MoPtSi (I4mm)

This crystal was derived from MoGeSi (I4mm; itself made from MoSi2 by substitution) by replacing Ge by Pt.

Method
We optimised the atoms and lattice with plane-wave PBEsol in VASP, keeping the symmetry. For comparison we relaxed it with the machine-learned potential PET-OMAD-S.

Computing times, on virtual CPUs of a shared server
Method | k-points | One run
PBEsol (VASP) | 12×12×12 | 45 s on 1 CPU
LAK (VASP) | 12×12×12 | 3.8 min on 1 CPU
PET-OMAD-S | n/a | under 1 s on 1 CPU
One run is the wall time to compute the 3-atom cell from scratch, at fixed geometry with those k-points, plus any analysis of its bands, orbitals and charges, which differs between methods.

The cell's proportions changed by 33% as it relaxed. A machine-learned potential finds that this structure, once disturbed, distorts and gains at least 56 meV per atom. The density of states is a broadened average over interpolated bands, and can be 20% or more from the value at the Fermi level itself. The Fermi velocity is from interpolated bands, which at times puts it 10 to 20% too low.

Structure
The crystal is tetragonal (I4mm). Its primitive cell in extended XYZ format, in Å:
3
Lattice="2.9549 0 0 0 -2.9549 0 -1.4775 1.4775 -4.8614" pbc="T T T"
Si 0 0 -3.225
Pt 1.477 -1.477 -1.782
Mo 1.477 -1.477 -4.716

Stability
At 0 K, PET-OMAD-S finds it unstable against strain.

Properties
Property | PBEsol | PET-OMAD-S
Formation energy (eV/atom) | −0.290 | −0.299
Volume per atom (Å³) | 14.15 | 14.10
Density of states at E_F (states/eV per atom) | 0.88 | n/a
Mean Fermi velocity (10⁵ m/s) | 3.9 | n/a

It has no band gap in PBEsol, and the states at the Fermi level are mainly Mo d and Pt d.